Pb2CdV6O18 (R3m)

The starting structure is that of PbNb2O6 (R3m), with Nb replaced by V, and the Pb on one of its sites replaced by Cd.

Method
VASP relaxed the atoms and the lattice in PBE+U, with PBE PAW potentials (O, V_pv, Cd, Pb_d), a 520 eV cutoff, Gaussian smearing of 0.05 eV, U = 3.25 eV on V d and 3×3×3 k-points along the computed cell's own vectors. r2SCAN was run once at that geometry, with no U, from the same starting spins. The spins are collinear and spin–orbit coupling is left out, so no moment has an orbital part. An atom's moment is the part within a sphere round it, so the atoms' moments needn't add up to the cell's.

Computing times, on virtual CPUs of a shared Intel Xeon server
Method | k-points | Work | Runs | Total CPU time
PBE+U (VASP) | 3×3×3 | 1 cell of 27 atoms, relaxed | 5 | 73 min
r2SCAN (VASP) | 3×3×3 | 1 cell of 27 atoms, fixed geometry | 1 | 34 min
A total includes any relaxation, mostly from another method's geometry, and further runs for band edges, spin states, other properties or references, whose cells and meshes can differ.

The PBE+U formation energy is against the pure elements, each relaxed by the same method but with no U on V. It includes the fitted corrections of Wang et al. (2021) that the Materials Project uses: −0.687 eV for each O and −1.700 eV for each V. In a test on known compounds, such values lay typically 0.05 eV per atom from measured enthalpies, and over 0.18 in one case of ten. It doesn't show whether the crystal is stable against other compounds.

Structure
The crystal is trigonal, R3m (No. 160, hexagonal axes), with a = 10.026 Å, c = 11.773 Å. These and the sites are of the conventional cell, and the computed one has 27 atoms.

Element | Site | Position | Spin moment in PBE+U (μB) | Spin moment in r2SCAN (μB)
O | 9b | 0.3011, 0.1506, 0.2087 | 0.00 | 0.00
O | 18c | 0.3788, 0.0528, 0.0182 | 0.00 | 0.00
O | 9b | 0.0961, 0.1922, 0.4859 | 0.00 | 0.00
O | 9b | 0.5678, 0.1355, 0.1989 | 0.00 | 0.00
O | 9b | 0.1545, 0.3089, 0.1580 | 0.00 | 0.00
V | 18c | 0.3534, 0.0076, 0.1556 | 0.00 | 0.00
Cd | 3a | 0, 0, 0.3570 | 0.00 | 0.00
Pb | 3a | 0, 0, 0.9958 | 0.00 | 0.00
Pb | 3a | 0, 0, 0.6489 | 0.00 | 0.00

Results
Property | Method and value
Net spin moment of the 27-atom cell | PBE+U gives 0.00 μB, r2SCAN gives 0.00 μB
Formation energy | PBE+U gives −2.125 eV/atom
Volume | PBE+U gives 12.65 Å³ per atom

In PBE+U the state given has no atom with a moment of 0.1 μB or more, and a gap at the computed k-points. Its spins started with sizes of 3 μB on V. The crystal was first relaxed from a start with parallel spins, and two other patterns of signs were then tried at that geometry. Both ended with much the same moments as the first. An order that wasn't tried may lie lower. The relaxation kept the symmetry of the atoms and their starting spins. Any distortions of under 0.02 Å were then averaged out.